Computed properties of CsCrO2 (Fd-3m)

This crystal was built from CsFeO2 (Fd-3m) by replacing Fe by Cr.

How was it computed?
r2SCAN: meta-GGA DFT (our DFT code), gave the structure
PBEsol: plane-wave DFT (our DFT code), relaxed for itself
MACE-MPA-0: machine-learned potential, relaxed for itself

Computing times, on virtual CPUs of a shared AMD EPYC server
Method | k-points | One run
r2SCAN (our DFT code) | 7×7×7 | 34 s on 1 CPU
r2SCAN (VASP) | 7×7×7 | not given
PBEsol (our DFT code) | 7×7×7 | 24 s on 1 CPU
HLE17 (VASP) | 7×7×7 | not given
r2SCAN+rVV10 (our DFT code) | 7×7×7 | 23 s on 1 CPU
MACE-MPA-0 | n/a | under 1 s on 1 CPU
PBEsol+DMFT (w2dynamics) | 10×10×10 | not given
One run is the wall time to compute the 8-atom cell from scratch, at fixed geometry with those k-points, plus any analysis of its bands, orbitals and charges, which differs between methods. DMFT's k-points and times are for primitive cells, which can have fewer atoms, and one run covers its bands and all the iterations of its loop.

A machine-learned potential finds that this structure, once disturbed, distorts and gains at least 32 meV per atom. r2SCAN often misses the gap of magnetic compounds like this one. The density of states is a broadened average over interpolated bands, and can be 20% or more from the value at the Fermi level itself. Bulk CsCrO2 was computed with parallel spins. At its relaxed geometry under PBEsol, the lower of two antiparallel starts ends within 15 meV per magnetic atom, so the true order is left open.

What does the calculation predict?
Property | r2SCAN | PBEsol | MACE-MPA-0
Formation energy (eV/atom) | −1.854 | −1.625 | n/a
Spin moment per atom (μB) | 0.75 | 0.75 | n/a
Volume per atom (Å³) | 19.42 | 18.97 | 20.77
Bulk modulus (GPa) | n/a | n/a | 69
Density of states at E_F (states/eV per atom) | 0.51 | 0.47 | n/a

It has no band gap in r2SCAN, and the states at the Fermi level are mainly Cr d. The hybrid HSE06 in the program VASP has no result, as it failed a test of convergence. The hybrid HSE06 in our DFT code has no result, as its electronic state failed the program's own checks. Dynamical mean-field theory (PBEsol+DMFT in w2dynamics; U = 5.7 eV and J = 0.7 eV on Cr d; a static U of 8 eV on O p) describes the paramagnet at 600 K. Such results depend on U and J, and some true Mott insulators stay metals. The paramagnet is a bad metal, in which d electrons of Cr scatter too strongly to form quasiparticles, so it has no mass enhancement. It has unscreened d moments of up to 2.7 μB.

What is known of its stability?
At 0 K, PBEsol finds it unstable, with imaginary vibration at the zone centre (down to 149i cm⁻¹).

Where are the atoms?
The crystal is cubic (Fd-3m). Its primitive cell in extended XYZ format, in Å:
8
Lattice="0 4.2669 4.2669 4.2669 0 4.2669 4.2669 4.2669 0" pbc="T T T"
O 1.067 1.067 1.067
O 1.067 3.2 3.2
O 3.2 3.2 1.067
O 3.2 1.067 3.2
Cr 0 0 0
Cr 2.133 2.133 2.133
Cs 6.4 6.4 6.4
Cs 4.267 4.267 4.267